Hexagonal HoNiAl9 from first principles

The starting structure is that of CaNiAl9 (P63/mmc), with Ca replaced by Ho.

Method
VASP relaxed the atoms and the lattice in PBE, with PBE PAW potentials (Al, Ni_pv, Ho_3), a 520 eV cutoff, Gaussian smearing of 0.1 eV and 4×4×4 k-points along the computed cell's own vectors. The spins are collinear and spin–orbit coupling is left out, so no moment has an orbital part. An atom's moment is the part within a sphere round it, so the atoms' moments needn't add up to the cell's.

Computing times, on virtual CPUs of a shared server
Method | k-points | Work | Runs | Total CPU time
PBE (VASP) | 4×4×4 | 1 cell of 22 atoms, relaxed | 3 | 36 min
A total includes any relaxation, mostly from another method's geometry, and further runs for band edges, spin states, other properties or references, whose cells and meshes can differ.

A machine-learned potential finds that the relaxed structure, once disturbed, distorts and gains about 10 meV per atom or more. The 4f electrons of Ho are frozen in the core, as in Ho³⁺, so no computed moment includes theirs. By Hund's rules the free ion has 10 μB, from spin and orbit together, and a crystal's field can lower that. The PBE formation energy is against the pure elements, each relaxed by the same method, and has no fitted corrections. In a test on known compounds, such values lay typically 0.05 eV per atom from measured enthalpies, and over 0.18 in one case of ten. It doesn't show whether the crystal is stable against other compounds.

Structure
The crystal is hexagonal, P63/mmc (No. 194), with a = 7.493 Å, c = 7.912 Å. These and the sites are of the conventional cell, and the computed one has 22 atoms.

Element | Site | Position | Spin moment in PBE, without the 4f electrons of Ho (μB)
Al | 6h | 0.0518, 0.5259, 1/4 | 0.00
Al | 12k | 0.4135, 0.2068, 0.0188 | 0.00
Ni | 2d | 2/3, 1/3, 1/4 | 0.00
Ho | 2b | 0, 0, 1/4 | 0.00

Results
Property | Method and value
Net spin moment of the 22-atom cell, without the 4f electrons of Ho | PBE gives 0.00 μB
Formation energy | PBE gives −0.235 eV/atom
Volume | PBE gives 17.48 Å³ per atom

In PBE the state given has no atom with a moment of 0.1 μB or more, and no gap or one of under 0.1 eV. Its spins started with sizes of 1.5 μB on Ni. The crystal was first relaxed from a start with parallel spins, and one other pattern of signs was then tried at that geometry. That ended with much the same moments as the first. An order that wasn't tried may lie lower. The relaxation kept the symmetry of the atoms and their starting spins. Any distortions of under 0.02 Å were then averaged out.